Co3Sb4O6F6 (I-43m)

The starting structure is Crystallography Open Database 4001988.

Method
VASP relaxed the atoms and the lattice in PBE+U, with PBE PAW potentials (O, F, Co, Sb), a 520 eV cutoff, Gaussian smearing of 0.05 eV, U = 3.32 eV on Co d and 4×4×4 k-points along the computed cell's own vectors. r2SCAN was run once at that geometry, with no U, from the same starting spins. The spins are collinear and spin–orbit coupling is left out, so no moment has an orbital part. An atom's moment is the part within a sphere round it, so the atoms' moments needn't add up to the cell's. In a test, such moments on V to Ni lay typically 0.2 to 0.4 μB from measured ordered moments. In a test, a search of spin orders like the one below ended with antiparallel spins for three in four known antiferromagnets, and with parallel ones for seven in eight ferromagnets.

Computing times, on virtual CPUs of a shared Intel Xeon server
Method | k-points | Work | Runs | Total CPU time
PBE+U (VASP) | 4×4×4 | 1 cell of 19 atoms, relaxed | 5 | 85 min
r2SCAN (VASP) | 4×4×4 | 1 cell of 19 atoms, fixed geometry | 1 | 2.2 h
A total includes any relaxation, mostly from another method's geometry, and further runs for band edges, spin states, other properties or references, whose cells and meshes can differ.

A machine-learned potential finds that the relaxed structure, once disturbed, distorts and gains about 5 meV per atom or more. The PBE+U formation energy is against the pure elements, each relaxed by the same method but with no U on Co. It includes the fitted corrections of Wang et al. (2021) that the Materials Project uses: −0.687 eV for each O, −0.462 eV for each F and −1.638 eV for each Co. In a test on known compounds, such values lay typically 0.05 eV per atom from measured enthalpies, and over 0.18 in one case of ten. It doesn't show whether the crystal is stable against other compounds.

Structure
The crystal is cubic (I-43m). Its 19-atom cell in extended XYZ format, in Å:
19
Lattice="-4.1448 4.1448 4.1448 4.1448 -4.1448 4.1448 4.1448 4.1448 -4.1448" pbc="T T T"
O 6.22 0 0
O 0 2.069 0
O 2.069 0 0
O 0 6.22 0
O 0 0 2.069
O 0 0 6.22
F 4.145 0 2.072
F 0 4.145 2.072
F 2.072 4.145 0
F 2.072 0 4.145
F 0 2.072 4.145
F 4.145 2.072 0
Co 4.145 0 0
Co 0 4.145 0
Co 0 0 4.145
Sb -1.319 1.319 1.319
Sb 1.319 1.319 -1.319
Sb 1.319 -1.319 1.319
Sb 2.826 2.826 2.826

Spin moments in μB, in the same order of atoms:
PBE+U: 0.02 0.02 0.02 0.02 −0.01 −0.01 0.06 0.06 0.00 0.00 0.00 0.00 2.77 2.77 −2.74 0.00 0.00 0.00 0.00
r2SCAN: 0.04 0.04 0.04 0.04 −0.01 −0.01 0.07 0.07 −0.01 −0.01 −0.01 −0.01 2.72 2.72 −2.70 0.00 0.00 0.00 0.00

Results
Property | Method and value
Net spin moment of the 19-atom cell | PBE+U gives 3.00 μB, r2SCAN gives 2.98 μB
Formation energy | PBE+U gives −2.028 eV/atom
Volume | PBE+U gives 14.99 Å³ per atom

In PBE+U the state given has antiparallel spins that don't cancel, and a gap at the computed k-points. Its spins started with sizes of 4 μB on Co. The crystal was first relaxed from a start with parallel spins, and one other pattern of signs was then tried at that geometry. That lay 30 meV per atom of Co below the first state, so it was relaxed in its turn and is the one given. The first had parallel spins, with a net moment of 9.00 μB for this cell. An order that wasn't tried may lie lower. The relaxation kept the symmetry of the atoms and their starting spins. Any distortions of under 0.02 Å were then averaged out.

Experiment
The measured lattice constant a is 8.176 Å (Hu et al., 2014; one of 2 reports), while PBE+U gives 8.290 Å.